Ag2InBi3 (Amm2)

The starting structure is that of Bi (Im-3m), with 1/6 of the Bi replaced by In and 1/3 of the Bi replaced by Ag in one ordered arrangement.

Method
r2SCAN: meta-GGA DFT (VASP), gave the structure
PBEsol: plane-wave DFT (VASP), relaxed for itself
PET-OMat-S: machine-learned potential, relaxed for itself

Computing times, on virtual CPUs of a shared Intel Xeon server
Method | k-points | One run
r2SCAN (VASP) | 11×8×8 | not given
r2SCAN (GPAW) | 11×8×8 | 10 min on 8 CPUs
PBEsol (VASP) | 11×8×8 | not given
r2SCAN+rVV10 (VASP) | 11×8×8 | not given
MGGAC (VASP) | 11×8×8 | not given
HSE06 (VASP) | 10×6×6 | not given
PET-OMat-S | n/a | under 1 s on 1 CPU
One run is the wall time to compute the 6-atom cell from scratch, at fixed geometry with those k-points, plus any analysis of its bands, orbitals and charges, which differs between methods. HSE06 (VASP) takes its exact exchange from every second k-point along each axis.

A machine-learned potential finds that this structure, once disturbed, distorts and gains at least 10 meV per atom. The density of states is a broadened average over interpolated bands, and can be 20% or more from the value at the Fermi level itself. The k-mesh alone can make changes of about 3% in the density of states, so its trend here is hardly resolved.

Properties
Property | Method and value
Formation energy (eV/atom) | r2SCAN gives 0.148, PBEsol gives 0.087, PET-OMat-S gives 0.097
Volume per atom (Å³) | r2SCAN gives 26.66, PBEsol gives 25.52, PET-OMat-S gives 27.38
Density of states at E_F (states/eV per atom) | r2SCAN gives 0.39, PBEsol gives 0.42

It has no band gap in r2SCAN. It has none in HSE06 either.

Stability
At 0 K, PET-OMat-S finds it unstable, with imaginary vibration at the zone centre (down to 38i cm⁻¹). In r2SCAN it is unstable against its elements.

Structure
The crystal is orthorhombic (Amm2). Its primitive cell in extended XYZ format, in Å:
6
Lattice="0 3.445 0 -2.5454 0 9.1194 2.5454 0 9.1194" pbc="T T T"
Ag 0 1.723 9.459
Ag 0 0 11.703
In 0 1.723 3.13
Bi 0 0 0.163
Bi 0 0 6.934
Bi 0 1.723 14.208